Relaxed structures: NiSiP2

In NiSiP2, every Ni atom was replaced by Cu, Pt or Au. Each began in the structure of NiSiP2, and the atoms and the lattice relaxed within its symmetry.

NiSiP2 (P-4m2), relaxed in r2SCAN-L (VASP):
{"group": "P-4m2", "cell": {"a": 3.48, "c": 5.536}, "sites": [["Ni", "1a", 0, 0, 0], ["P", "2g", 0, 0.5, 0.2435], ["Si", "1c", 0.5, 0.5, 0.5]]}

NiSiP2 (P-4m2), relaxed in revTPSS (VASP):
{"group": "P-4m2", "cell": {"a": 3.451, "c": 5.561}, "sites": [["Ni", "1a", 0, 0, 0], ["P", "2g", 0, 0.5, 0.2421], ["Si", "1c", 0.5, 0.5, 0.5]]}

CuSiP2 (P-4m2), relaxed in PBEsol (our DFT code):
{"group": "P-4m2", "cell": {"a": 3.511, "c": 5.626}, "sites": [["Cu", "1a", 0, 0, 0], ["P", "2g", 0, 0.5, 0.2494], ["Si", "1c", 0.5, 0.5, 0.5]]}

CuSiP2 (P-4m2), relaxed in LDA (GPAW):
{"group": "P-4m2", "cell": {"a": 3.494, "c": 5.584}, "sites": [["Cu", "1a", 0, 0, 0], ["P", "2g", 0, 0.5, 0.2486], ["Si", "1c", 0.5, 0.5, 0.5]]}

CuSiP2 (P-4m2), relaxed in r2SCAN-L (VASP):
{"group": "P-4m2", "cell": {"a": 3.531, "c": 5.658}, "sites": [["Cu", "1a", 0, 0, 0], ["P", "2g", 0, 0.5, 0.2535], ["Si", "1c", 0.5, 0.5, 0.5]]}

CuSiP2 (P-4m2), relaxed in revTPSS (VASP):
{"group": "P-4m2", "cell": {"a": 3.507, "c": 5.7}, "sites": [["Cu", "1a", 0, 0, 0], ["P", "2g", 0, 0.5, 0.2529], ["Si", "1c", 0.5, 0.5, 0.5]]}

PtSiP2 (P-4m2), relaxed in PBEsol (our DFT code):
{"group": "P-4m2", "cell": {"a": 3.539, "c": 5.773}, "sites": [["P", "2g", 0, 0.5, 0.2551], ["Pt", "1a", 0, 0, 0], ["Si", "1c", 0.5, 0.5, 0.5]]}

PtSiP2 (P-4m2), relaxed in LDA (GPAW):
{"group": "P-4m2", "cell": {"a": 3.523, "c": 5.739}, "sites": [["P", "2g", 0, 0.5, 0.2547], ["Pt", "1a", 0, 0, 0], ["Si", "1c", 0.5, 0.5, 0.5]]}

PtSiP2 (P-4m2), relaxed in r2SCAN-L (VASP):
{"group": "P-4m2", "cell": {"a": 3.555, "c": 5.814}, "sites": [["P", "2g", 0, 0.5, 0.2591], ["Pt", "1a", 0, 0, 0], ["Si", "1c", 0.5, 0.5, 0.5]]}

PtSiP2 (P-4m2), relaxed in revTPSS (VASP):
{"group": "P-4m2", "cell": {"a": 3.519, "c": 5.83}, "sites": [["P", "2g", 0, 0.5, 0.2574], ["Pt", "1a", 0, 0, 0], ["Si", "1c", 0.5, 0.5, 0.5]]}

AuSiP2 (P-4m2), relaxed in PBEsol (our DFT code):
{"group": "P-4m2", "cell": {"a": 3.61, "c": 5.894}, "sites": [["Au", "1a", 0, 0, 0], ["P", "2g", 0, 0.5, 0.2669], ["Si", "1c", 0.5, 0.5, 0.5]]}

AuSiP2 (P-4m2), relaxed in LDA (GPAW):
{"group": "P-4m2", "cell": {"a": 3.599, "c": 5.863}, "sites": [["Au", "1a", 0, 0, 0], ["P", "2g", 0, 0.5, 0.2672], ["Si", "1c", 0.5, 0.5, 0.5]]}

AuSiP2 (P-4m2), relaxed in r2SCAN-L (VASP):
{"group": "P-4m2", "cell": {"a": 3.614, "c": 6.004}, "sites": [["Au", "1a", 0, 0, 0], ["P", "2g", 0, 0.5, 0.2728], ["Si", "1c", 0.5, 0.5, 0.5]]}

AuSiP2 (P-4m2), relaxed in revTPSS (VASP):
{"group": "P-4m2", "cell": {"a": 3.591, "c": 5.979}, "sites": [["Au", "1a", 0, 0, 0], ["P", "2g", 0, 0.5, 0.2697], ["Si", "1c", 0.5, 0.5, 0.5]]}

PtSiP2 (P-4m2), held on the lattice of NiSiP2, relaxed in r2SCAN (our DFT code):
{"group": "P-4m2", "cell": {"a": 3.481, "c": 5.511}, "sites": [["P", "2g", 0, 0.5, 0.2585], ["Pt", "1a", 0, 0, 0], ["Si", "1c", 0.5, 0.5, 0.5]]}

PtSiP2 (P-4m2), held on the lattice of NiSiP2, relaxed in PBEsol (our DFT code):
{"group": "P-4m2", "cell": {"a": 3.457, "c": 5.516}, "sites": [["P", "2g", 0, 0.5, 0.2579], ["Pt", "1a", 0, 0, 0], ["Si", "1c", 0.5, 0.5, 0.5]]}

PtSiP2 (P-4m2), held on the lattice of NiSiP2, relaxed in LDA (GPAW):
{"group": "P-4m2", "cell": {"a": 3.442, "c": 5.463}, "sites": [["P", "2g", 0, 0.5, 0.2577], ["Pt", "1a", 0, 0, 0], ["Si", "1c", 0.5, 0.5, 0.5]]}

PtSiP2 (P-4m2), held on the lattice of NiSiP2, relaxed in r2SCAN-L (VASP):
{"group": "P-4m2", "cell": {"a": 3.48, "c": 5.535}, "sites": [["P", "2g", 0, 0.5, 0.2611], ["Pt", "1a", 0, 0, 0], ["Si", "1c", 0.5, 0.5, 0.5]]}

PtSiP2 (P-4m2), held on the lattice of NiSiP2, relaxed in revTPSS (VASP):
{"group": "P-4m2", "cell": {"a": 3.451, "c": 5.562}, "sites": [["P", "2g", 0, 0.5, 0.2595], ["Pt", "1a", 0, 0, 0], ["Si", "1c", 0.5, 0.5, 0.5]]}
